Relaxed structures: TiAl

In TiAl, every Al atom was replaced by Cu, Ga or Mo. Each began in the structure of TiAl, and the atoms and the lattice relaxed within its symmetry.

TiAl (P4/mmm), relaxed in PBE (VASP):
{"group": "P4/mmm", "cell": {"a": 2.821, "c": 4.077}, "sites": [["Al", "1a", 0, 0, 0], ["Ti", "1d", 0.5, 0.5, 0.5]]}

TiAl (P4/mmm), relaxed in revTPSS (VASP):
{"group": "P4/mmm", "cell": {"a": 2.803, "c": 4.041}, "sites": [["Al", "1a", 0, 0, 0], ["Ti", "1d", 0.5, 0.5, 0.5]]}

TiCu (P4/mmm), relaxed in PBE (VASP):
{"group": "P4/mmm", "cell": {"a": 2.739, "c": 3.828}, "sites": [["Cu", "1a", 0, 0, 0], ["Ti", "1d", 0.5, 0.5, 0.5]]}

TiGa (P4/mmm), relaxed in PBE (VASP):
{"group": "P4/mmm", "cell": {"a": 2.816, "c": 3.976}, "sites": [["Ga", "1a", 0, 0, 0], ["Ti", "1d", 0.5, 0.5, 0.5]]}

TiMo (P4/mmm), spin-polarized, unstable to distortion according to a learned potential, relaxed in PBE (VASP):
{"group": "P4/mmm", "cell": {"a": 2.651, "c": 4.644}, "sites": [["Mo", "1a", 0, 0, 0], ["Ti", "1d", 0.5, 0.5, 0.5]]}

TiMo (P4/mmm), spin-polarized, unstable to distortion according to a learned potential, relaxed in PBEsol (Quantum ESPRESSO):
{"group": "P4/mmm", "cell": {"a": 2.612, "c": 4.606}, "sites": [["Mo", "1a", 0, 0, 0], ["Ti", "1d", 0.5, 0.5, 0.5]]}

TiMo (P4/mmm), spin-polarized, unstable to distortion according to a learned potential, relaxed in revTPSS (VASP):
{"group": "P4/mmm", "cell": {"a": 2.637, "c": 4.593}, "sites": [["Mo", "1a", 0, 0, 0], ["Ti", "1d", 0.5, 0.5, 0.5]]}

TiMo (P4/mmm), held on the lattice of TiAl, relaxed in PBE (VASP):
{"group": "P4/mmm", "cell": {"a": 2.821, "c": 4.077}, "sites": [["Mo", "1a", 0, 0, 0], ["Ti", "1d", 0.5, 0.5, 0.5]]}

TiMo (P4/mmm), held on the lattice of TiAl, relaxed in PBEsol (Quantum ESPRESSO):
{"group": "P4/mmm", "cell": {"a": 2.793, "c": 4.04}, "sites": [["Mo", "1a", 0, 0, 0], ["Ti", "1d", 0.5, 0.5, 0.5]]}
